Crystal record: CdZn4SeTe4 (Imm2)

The starting structure is a calculated one, made by putting other elements into a structure from the Materials Project or the Crystallography Open Database and relaxing it with the learned potential PET-OMat.

Method
Our DFT code relaxed the cell in HSE06, with our DFT code's soft PAW datasets, plane waves to 420 eV, Gaussian smearing of 0.02 eV. A copy was also relaxed with r2SCAN (our DFT code) and the machine-learned potential PET-OMat-S.

Computing times, on virtual CPUs of a shared AMD EPYC server
Method | k-points | One run
HSE06 (our DFT code) | 6×6×6 | 2 min on 12 CPUs
HSE06 (VASP) | 4×4×4 | not given
r2SCAN (our DFT code) | 6×6×6 | 2 min on 2 CPUs
r2SCAN+D3(BJ) (our DFT code) | 6×6×6 | 88 s on 2 CPUs
HSEsol (our DFT code) | 3×3×3 | 78 s on 2 CPUs
PET-OMat-S | n/a | under 1 s on 1 CPU
One run is the wall time to compute the 10-atom cell from scratch, at fixed geometry with those k-points, plus any analysis of its bands, orbitals and charges, which differs between methods. Semilocal runs correct the energies, forces and stresses of HSE06 (VASP) for a coarse k-mesh, and a single run's time leaves them out.

Spin-orbit coupling is left out of the properties listed below, though the crystal holds Te.

Properties
Property | HSE06 | r2SCAN | PET-OMat-S
Band gap (eV) | 1.90 | 1.53 | n/a
Formation energy (eV/atom) | −0.652 | −0.608 | −0.509
Volume per atom (Å³) | 28.95 | 28.56 | 29.55
Bulk modulus (GPa) | n/a | n/a | 43
Harmonic-mean electron mass (m_e) | n/a | 0.108 | n/a

In HSE06 the gap is direct; the valence edge is mainly Te p; the conduction edge is mainly Te s and Zn s. Local-orbital rev-vdW-DF2 in the program CP2K disagrees on the band gap, giving 0.89 eV. BEEF-vdW typically makes a semiconductor's gap 0.9 eV too narrow. BEEF-vdW in the program VASP disagrees on the band gap, giving 0.98 eV.

Stability
At 0 K, PBEsol in our DFT code finds no imaginary vibration at the zone centre.

Structure
The crystal is orthorhombic (Imm2). Its primitive cell in POSCAR format:
CdZn4SeTe4
1.0
-4.3477 0 0
0 0 -6.1524
2.1739 -10.8221 -3.0762
Zn Se Cd Te
4 1 1 4
Direct
0.7974 0.2352 0.5948
0.2026 0.83 0.4052
0.5966 0.4343 0.1933
0.4034 0.6275 0.8067
0.5 0.7476 0
0 0 0
0.8974 0.3858 0.7949
0.1026 0.1807 0.2051
0.6975 0.5855 0.395
0.3025 0.9805 0.605